Orthorhombic NaMnVO5 from first principles

The starting structure is that of NaV2O5 (Pmn21), with the V on one of its sites replaced by Mn.

Method
VASP relaxed the atoms and the lattice in PBE+U, with PBE PAW potentials (O, Na_pv, V_pv, Mn_pv), a 520 eV cutoff, Gaussian smearing of 0.05 eV, U = 3.25 eV on V d, U = 3.9 eV on Mn d and 6×5×2 k-points along the computed cell's own vectors. r2SCAN was run once at that geometry, with no U, from the same starting spins. The spins are collinear and spin–orbit coupling is left out, so no moment has an orbital part. An atom's moment is the part within a sphere round it, so the atoms' moments needn't add up to the cell's. In a test, such moments on V to Ni lay typically 0.2 to 0.4 μB from measured ordered moments. In a test, a search of spin orders like the one below ended with antiparallel spins for three in four known antiferromagnets, and with parallel ones for seven in eight ferromagnets.

Computing times, on virtual CPUs of a shared Intel Xeon server
Method | k-points | Work | Runs | Total CPU time
PBE+U (VASP) | 6×5×2 | 1 cell of 16 atoms, relaxed | 4 | 36 min
r2SCAN (VASP) | 6×5×2 | 1 cell of 16 atoms, fixed geometry | 1 | 24 min
A total includes any relaxation, mostly from another method's geometry, and further runs for band edges, spin states, other properties or references, whose cells and meshes can differ.

The PBE+U formation energy is against the pure elements, each relaxed by the same method but with no U on V or Mn. It includes the fitted corrections of Wang et al. (2021) that the Materials Project uses: −0.687 eV for each O, −1.700 eV for each V and −1.668 eV for each Mn. In a test on known compounds, such values lay typically 0.05 eV per atom from measured enthalpies, and over 0.18 in one case of ten. It doesn't show whether the crystal is stable against other compounds.

Structure
The crystal is orthorhombic (Pmn21). Its 16-atom cell in fractional coordinates:
a, b, c = 3.663, 4.972, 11.481 Å; α, β, γ = 90°, 90°, 90°
O 0 0.5573 0.0075
O 0.5 0.4427 0.5075
O 0.5 0.5213 0.8249
O 0.5 0.5256 0.1817
O 0 0.4744 0.6817
O 0 0.4787 0.3249
O 0 0.0947 0.876
O 0 0.0983 0.1303
O 0.5 0.9017 0.6303
O 0.5 0.9053 0.376
Na 0.5 0.9133 0.9794
Na 0 0.0867 0.4794
V 0 0.4226 0.1504
V 0.5 0.5774 0.6504
Mn 0.5 0.5693 0.3493
Mn 0 0.4307 0.8493

Spin moments in μB, in the same order of atoms:
PBE+U: −0.05 −0.05 −0.05 −0.04 −0.04 −0.05 0.06 −0.03 −0.03 0.06 0.00 0.00 0.12 0.12 2.91 2.91
r2SCAN: −0.03 −0.03 0.00 −0.02 −0.02 0.00 0.18 −0.02 −0.02 0.18 0.00 0.00 0.13 0.13 2.65 2.65

Results
Net spin moment of the 16-atom cell: PBE+U gives 6.00 μB, r2SCAN gives 6.00 μB
Formation energy: PBE+U gives −2.022 eV/atom
Volume: PBE+U gives 13.07 Å³ per atom

In PBE+U the state given has parallel spins, and a gap at the computed k-points. Its spins started with sizes of 3 μB on V and 5 μB on Mn. The crystal was first relaxed from a start with parallel spins, and one other pattern of signs was then tried at that geometry. The first state is the one given. The other had antiparallel spins that cancel, and lay 2 meV per atom of Mn above it. So small a difference leaves the true order open. The relaxation kept the symmetry of the atoms and their starting spins. Any distortions of under 0.02 Å were then averaged out.